Computed properties of LiClF2 (P63/mmc)

LiClF2 was derived from NaClF2 (P63/mmc) by replacing Na by Li.

How was it computed?
We optimised the atoms and lattice with plane-wave HSE06 in VASP, keeping the symmetry. We then ran G0W0@PBE (VASP) on the result. For comparison we relaxed it with r2SCAN (VASP).

Computing times, on virtual CPUs of a shared Intel Xeon server
Method | k-points | One run
HSE06 (VASP) | 7×7×2 | 4.3 min on 8 CPUs
r2SCAN (VASP) | 9×9×3 | 2.4 min on 1 CPU
mBJ (VASP) | 9×9×3 | 1.7 min on 1 CPU
DD-r2SCANH (VASP) | 5×5×2 | 4.5 min on 2 CPUs
G0W0@PBE (VASP) | 5×5×1 | 4.2 min on 16 CPUs
evGW0@PBEsol (VASP) | 5×5×1 | 4.8 min on 16 CPUs
One run is the wall time to compute the 8-atom cell from scratch, at fixed geometry with those k-points, plus any analysis of its bands, orbitals and charges, which differs between methods. One run of DD-r2SCANH (VASP) leaves out the run for its permittivity. Semilocal runs correct the energies, forces and stresses of HSE06 (VASP) for a coarse k-mesh, and a single run's time leaves them out.

The G0W0@PBE gap is rough, as its basis and k-mesh aren't fully converged.

Where are the atoms?
The crystal is hexagonal (P63/mmc). Its primitive cell in extended XYZ format, in Å:
8
Lattice="3.3369 0 0 -1.6684 2.8898 0 0 0 11.2367" pbc="T T T"
F 0 1.927 0.944
F 1.668 0.963 10.292
F 1.668 0.963 6.562
F 0 1.927 4.674
Li 0 0 0
Li 0 0 5.618
Cl 0 1.927 2.809
Cl 1.668 0.963 8.427

Li has 6 F at 2.15 Å.

What is known of its stability?
At 0 K, PBEsol in the program VASP finds it unstable against strain.

What does the calculation predict?
Property | HSE06 | G0W0@PBE | r2SCAN
Band gap (eV) | 3.65 | 5.65 | 1.93
Formation energy (eV/atom) | −1.624 | n/a | −1.753
Volume per atom (Å³) | 13.54 | n/a | 13.19
Harmonic-mean electron mass (m_e) | n/a | n/a | 0.954
Harmonic-mean hole mass (m_e) | n/a | n/a | 1.40

In HSE06 the gap is direct; the valence edge is mainly Cl p; the conduction edge is mainly Cl p and F p. The self-consistent evGW0@PBEsol in the program VASP gives a band gap of 5.96 eV. mBJ in the program VASP disagrees on the harmonic-mean electron mass, giving 1.374 m_e.